Crystal record: Cd5Ir6Al (Immm)

Cd5Ir6Al was derived from Mg5Pt6Al (Immm) by replacing Pt by Ir, then replacing Mg by Cd.

The DFT code relaxed the cell in r2SCAN, with the DFT code's soft PAW datasets, plane waves to 500 eV, Gaussian smearing of 0.1 eV. A copy was also relaxed with the hybrid HSE06 and PBEsol.

Computing times, on virtual CPUs of a shared AMD EPYC server
Method | k-points | One run
r2SCAN | 7×7×7 | 2.4 min on 1 CPU
PBEsol | 7×7×7 | 91 s on 1 CPU
r2SCAN+SOC | 7×7×7 | 2.5 min on 4 CPUs
HISS | 7×7×7 | 2 min on 16 CPUs
HSE06 | 7×7×7 | 1.7 min on 16 CPUs
One run is the wall time to compute the 12-atom cell from scratch, at fixed geometry with those k-points, plus any analysis of its bands, orbitals and charges, which differs between methods.

HSE06 tends to make a metal's bands too wide and its moments too large, so a GGA is often nearer to measurement. The density of states is a broadened average over interpolated bands, and can be 20% or more from the value at the Fermi level itself.

Property | Method and value
Formation energy (eV/atom) | r2SCAN gives 0.067, HSE06 gives 0.026, PBEsol gives 0.131
Volume per atom (Å³) | r2SCAN gives 16.05, HSE06 gives 16.00, PBEsol gives 15.77
Bulk modulus (GPa) | r2SCAN gives 180, PBEsol gives 190
Density of states within 0.4 eV of E_F (states/eV per atom) | r2SCAN gives 0.73, HSE06 gives 0.41, PBEsol gives 0.85
Shear modulus (GPa) | r2SCAN gives 65, PBEsol gives 63
Debye temperature from elasticity (K) | r2SCAN gives 276, PBEsol gives 271

It has no band gap in r2SCAN, and the states at the Fermi level are mainly Ir d. It has none in HISS or HSE06 either.

At 0 K, PBEsol finds no imaginary vibration at the zone centre. In r2SCAN it is unstable against its elements.

The crystal is orthorhombic (Immm). Its primitive cell in POSCAR format:
Cd5Ir6Al
1.0
-4.4524 0 0
0 6.4743 0
2.2262 -3.2372 -6.6833
Cd Al Ir
5 1 6
Direct
0 0 0
0.6812 0.6812 0.3625
0.3188 0.3188 0.6375
0.3371 0.8371 0.6741
0.6629 0.1629 0.3259
0 0.5 0
0.5 0.7198 0
0.5 0.2802 0
0.8453 0.1144 0.6906
0.1547 0.8856 0.3094
0.8453 0.5762 0.6906
0.1547 0.4238 0.3094